Relaxed structures: MoReS2Se2

A uniaxial stress strained MoReS2Se2 along [1-100]. Positive strain is tensile. Indices refer to the conventional cell of the ordered crystal (P-6m2). The atoms and the rest of the lattice relaxed, so that the only stress is the imposed one.

MoReS2Se2 (P-6m2), -1% uniaxial strain along [1-100], relaxed in PBE+D3(BJ) (VASP):
{"group": "Amm2", "cell": {"a": 12.573, "b": 3.158, "c": 5.411}, "sites": [["Mo", "2a", 0, 0, 0.6663], ["Re", "2b", 0.5, 0, 0.3336], ["S", "4c", 0.1251, 0, 0.3322], ["Se", "4c", 0.359, 0, 0.6679]]}

MoReS2Se2 (P-6m2), -0.5% uniaxial strain along [1-100], relaxed in PBE+D3(BJ) (VASP):
{"group": "Amm2", "cell": {"a": 12.55, "b": 3.156, "c": 5.438}, "sites": [["Mo", "2a", 0, 0, 0.6664], ["Re", "2b", 0.5, 0, 0.3335], ["S", "4c", 0.1251, 0, 0.3327], ["Se", "4c", 0.3592, 0, 0.6673]]}

MoReS2Se2 (P-6m2), +0.5% uniaxial strain along [1-100], relaxed in PBE+D3(BJ) (VASP):
{"group": "Amm2", "cell": {"a": 12.501, "b": 3.155, "c": 5.493}, "sites": [["Mo", "2a", 0, 0, 0.3331], ["Re", "2b", 0.5, 0, 0.6668], ["S", "4c", 0.1252, 0, 0.6662], ["Se", "4c", 0.3595, 0, 0.3339]]}

MoReS2Se2 (P-6m2), +1% uniaxial strain along [1-100], relaxed in PBE+D3(BJ) (VASP):
{"group": "Amm2", "cell": {"a": 12.478, "b": 3.154, "c": 5.52}, "sites": [["Mo", "2a", 0, 0, 0.3329], ["Re", "2b", 0.5, 0, 0.6669], ["S", "4c", 0.1252, 0, 0.6657], ["Se", "4c", 0.3596, 0, 0.3344]]}

MoReS2Se2 (P-6m2), +1% uniaxial strain along [1-100], other dimensions held, relaxed in PBE+D3(BJ) (VASP):
{"group": "Amm2", "cell": {"a": 12.527, "b": 3.155, "c": 5.52}, "sites": [["Mo", "2a", 0, 0, 0.333], ["Re", "2b", 0.5, 0, 0.6668], ["S", "4c", 0.1247, 0, 0.6657], ["Se", "4c", 0.3601, 0, 0.3344]]}
